Relaxed structures: In3Ga3PAs5

One point defect at a time was put into In3Ga3PAs5: As-on-Ga antisite; As vacancy (site 3 of 3); P-on-In antisite (site 2 of 3). The perfect cell has 24 atoms. Its lattice was held, and the atoms relaxed.

In3Ga3PAs5 (R3), relaxed in PBEsol:
{"group": "R3", "cell": {"a": 7.12, "c": 20.428}, "sites": [["As", "3a", 0, 0, 0.3718], ["As", "3a", 0, 0, 0.7023], ["As", "9b", 0.0029, 0.3334, 0.8805], ["Ga", "9b", 0.0022, 0.3257, 0.0006], ["In", "3a", 0, 0, 0.1629], ["In", "3a", 0, 0, 0.5007], ["In", "3a", 0, 0, 0.8306], ["P", "3a", 0, 0, 0.0372]]}

A neutral As-on-Ga antisite in In3Ga3PAs5 (R3), 24-atom cell, relaxed in PBEsol:
24
Lattice="-7.1199 0 0 -3.56 6.166 0 3.56 2.0553 -13.6185" pbc="T T T"
Ga -1.247 2.068 -13.599
As -4.752 4.092 -11.194
As -1.166 6.171 -11.194
As -1.196 2.078 -11.134
In -3.55 6.15 -10.228
In -3.58 2.056 -10.149
In 0.017 4.139 -10.142
P 0.074 4.242 -7.593
As -3.495 6.035 -7.606
As -3.71 2.051 -7.539
As -1.146 2.105 -6.884
Ga -4.821 4.129 -6.807
Ga -1.168 6.096 -6.816
As -1.166 2.052 -4.354
As -4.757 4.131 -4.362
As -8.316 6.146 -4.373
In -3.576 2.052 -3.415
In -7.115 4.125 -3.343
In -3.546 6.152 -3.321
As -3.559 2.049 -0.781
P -3.553 6.166 -0.756
As -7.123 4.111 -0.724
Ga -1.165 1.992 -0.022
Ga -4.702 4.157 -0.023

A neutral As vacancy (site 3 of 3) in In3Ga3PAs5 (R3), 24-atom cell, relaxed in PBEsol:
23
Lattice="-7.1199 0 0 -3.56 6.166 0 3.56 2.0553 -13.6185" pbc="T T T"
As -1.142 2.117 -11.309
As -4.822 4.119 -11.309
As -1.156 6.097 -11.309
In -3.56 2.055 -10.347
In -3.56 6.166 -10.272
In 0 4.111 -10.055
As -3.56 2.055 -7.681
P 0 4.111 -7.455
As -3.56 6.166 -7.547
Ga -1.229 2.092 -6.743
Ga -4.757 4.056 -6.743
Ga -8.254 6.184 -6.743
As -1.45 2.049 -4.24
As -4.61 3.886 -4.24
As -8.18 6.397 -4.24
In -7.12 4.111 -3.549
In -3.56 6.166 -3.49
In -3.56 2.055 -2.364
As -7.12 4.111 -0.897
P -3.56 6.166 -0.888
Ga -1.15 2.005 -0.177
Ga -4.721 4.167 -0.177
Ga -8.369 6.16 -0.177

A neutral P-on-In antisite (site 2 of 3) in In3Ga3PAs5 (R3), 24-atom cell, relaxed in PBEsol:
24
Lattice="-7.1199 0 0 -3.56 6.166 0 3.56 2.0553 -13.6185" pbc="T T T"
As -1.343 2.074 -11.184
As -4.685 3.966 -11.184
As -1.092 6.292 -11.184
P -3.56 2.055 -10.253
In -3.56 6.166 -10.191
In 0 4.111 -10.11
As -3.56 6.166 -7.558
As -3.56 2.055 -7.536
P 0 4.111 -7.546
Ga -1.171 2.108 -6.812
Ga -4.8 4.098 -6.812
Ga -8.269 6.126 -6.812
As -1.159 2.064 -4.356
As -4.768 4.13 -4.356
As -8.313 6.138 -4.356
In -3.56 2.055 -3.434
In -7.12 4.111 -3.319
In -3.56 6.166 -3.344
As -3.56 2.055 -0.777
P -3.56 6.166 -0.782
As -7.12 4.111 -0.689
Ga -4.824 0.017 -0.048
Ga -1.163 1.98 -0.048
Ga -4.693 4.169 -0.048
